Relaxed structures: GeSiC3

One point defect at a time was put into GeSiC3: C vacancy (site 3 of 6); Si-on-Ge antisite (4-fold site). The perfect cell has 30 atoms. Its lattice was held, and the atoms relaxed.

GeSiC3 (Cm), relaxed in r2SCAN:
{"group": "Cm", "cell": {"a": 10.363, "b": 2.867, "c": 7.649, "beta": 120.27}, "sites": [["C", "2a", 0.0977, 0.5, 0.4599], ["C", "2a", 0.1335, 0.5, 0.6842], ["C", "2a", 0.2145, 0, 0.0131], ["C", "2a", 0.2182, 0, 0.8087], ["C", "2a", 0.2837, 0.5, 0.1433], ["C", "2a", 0.3797, 0, 0.8444], ["Ge", "2a", 0.0101, 0, 0.0023], ["Ge", "2a", 0.4215, 0, 0.6232], ["Si", "2a", 0.2464, 0.5, 0.3711], ["Si", "2a", 0.4947, 0.5, 0.2998]]}

GeSiC3 (Cm), relaxed in PBEsol:
{"group": "Cm", "cell": {"a": 10.379, "b": 2.83, "c": 7.638, "beta": 120.11}, "sites": [["C", "2a", 0.0991, 0.5, 0.464], ["C", "2a", 0.1358, 0.5, 0.6867], ["C", "2a", 0.2165, 0, 0.0132], ["C", "2a", 0.2183, 0, 0.8085], ["C", "2a", 0.283, 0.5, 0.1395], ["C", "2a", 0.3784, 0, 0.8432], ["Ge", "2a", 0.0115, 0, 0.0041], ["Ge", "2a", 0.4229, 0, 0.6239], ["Si", "2a", 0.2413, 0.5, 0.3647], ["Si", "2a", 0.4931, 0.5, 0.302]]}

A neutral C vacancy (site 3 of 6) in GeSiC3 (Cm), 30-atom cell, relaxed in r2SCAN:
29
Lattice="5.1815 -4.3008 -0.0339 5.1815 4.3008 -0.0339 -3.8119 0 6.6314" pbc="T T T"
Ge 5.131 -1.441 0.068
Ge 0.028 0 0.062
Ge 5.131 1.441 0.068
C 5.989 0 0.878
C 5.932 -2.863 1.064
C 5.932 2.863 1.064
C 2.283 -1.638 1.208
C 7.477 0 1.211
C 2.283 1.638 1.208
C 2.666 -2.935 2.046
C 2.666 2.935 2.046
Ge 2.931 0 2.192
Ge 4.625 -2.746 2.506
Ge 4.625 2.746 2.506
C 2.13 -2.873 3.544
C 2.13 2.873 3.544
C 2.039 0 3.888
Si 5.375 -1.135 3.954
Si 5.375 1.135 3.954
Si 0.182 0 4.095
Si 2.55 -1.502 4.725
Si -2.583 0 4.656
Si 2.55 1.502 4.725
C 4.282 -1.41 5.582
C 4.282 1.41 5.582
C -0.917 0 5.656
C -0.71 -1.523 6.498
C 4.511 0 6.466
C -0.71 1.523 6.498

A neutral C vacancy (site 3 of 6) in GeSiC3 (Cm), 30-atom cell, relaxed in PBEsol:
29
Lattice="5.1892 -4.2453 -0.0225 5.1892 4.2453 -0.0225 -3.803 0 6.624" pbc="T T T"
Ge 0.016 0 0.04
Ge 5.117 -1.425 0.068
Ge 5.117 1.425 0.068
C 6.018 0 0.873
C 5.959 -2.832 1.094
C 5.959 2.832 1.094
C 2.278 -1.615 1.212
C 7.49 0 1.218
C 2.278 1.615 1.212
C 2.662 -2.897 2.039
C 2.662 2.897 2.039
Ge 3.01 0 2.211
Ge 4.624 -2.714 2.508
Ge 4.624 2.714 2.508
C 2.154 -2.834 3.519
C 2.154 2.834 3.519
C 2.044 0 3.875
Si 5.418 -1.142 4.003
Si 5.418 1.142 4.003
Si 0.202 0 4.136
Si -2.552 0 4.632
Si 2.578 -1.489 4.72
Si 2.578 1.489 4.72
C 4.288 -1.396 5.614
C 4.288 1.396 5.614
C -0.922 0 5.693
C -0.727 -1.491 6.5
C 4.509 0 6.473
C -0.727 1.491 6.5

A neutral Si-on-Ge antisite (4-fold site) in GeSiC3 (Cm), 30-atom cell, relaxed in r2SCAN:
30
Lattice="5.1815 -4.3008 -0.0339 5.1815 4.3008 -0.0339 -3.8119 0 6.6314" pbc="T T T"
Ge 10.276 0 -0.059
C 5.839 -2.857 0.997
C 5.801 0 1.044
C 5.839 2.857 0.997
C 2.195 -1.439 1.241
C 7.374 0 1.237
C 2.195 1.439 1.241
C 2.619 0 2.044
C 2.604 -2.867 2.082
C 2.604 2.867 2.082
Si 4.504 0 2.373
Ge 4.578 -2.807 2.488
Ge 4.578 2.807 2.488
C 2.121 0 3.537
C 2.111 -2.874 3.564
C 2.111 2.874 3.564
Si 5.405 -1.252 4.111
Si 0.214 0 4.11
Si 5.405 1.252 4.111
Si 2.551 -1.428 4.606
Si 2.551 1.428 4.606
Si -2.592 0 4.662
C 4.15 -1.418 5.628
C 4.15 1.418 5.628
C -0.994 0 5.654
C -0.795 -1.445 6.511
C 4.365 0 6.507
C -0.795 1.445 6.511
Ge 1.269 -1.43 6.589
Ge 1.269 1.43 6.589

A neutral Si-on-Ge antisite (4-fold site) in GeSiC3 (Cm), 30-atom cell, relaxed in PBEsol:
30
Lattice="5.1892 -4.2453 -0.0225 5.1892 4.2453 -0.0225 -3.803 0 6.624" pbc="T T T"
C 5.862 -2.822 1.01
C 5.862 2.822 1.01
C 5.821 0 1.078
C 2.2 -1.419 1.249
C 2.2 1.419 1.249
C 7.383 0 1.254
C 2.616 0 2.04
C 2.596 -2.83 2.069
C 2.596 2.83 2.069
Si 4.512 0 2.396
Ge 4.575 -2.753 2.484
Ge 4.575 2.753 2.484
C 2.122 -2.836 3.542
C 2.138 0 3.52
C 2.122 2.836 3.542
Si 0.239 0 4.137
Si 5.45 -1.256 4.168
Si 5.45 1.256 4.168
Si 2.589 -1.409 4.601
Si -2.552 0 4.633
Si 2.589 1.409 4.601
C 4.162 -1.405 5.664
C -0.99 0 5.683
C 4.162 1.405 5.664
C -0.802 -1.423 6.514
C 4.364 0 6.515
C -0.802 1.423 6.514
Ge 1.28 -1.408 6.582
Ge 6.478 0 6.568
Ge 1.28 1.408 6.582
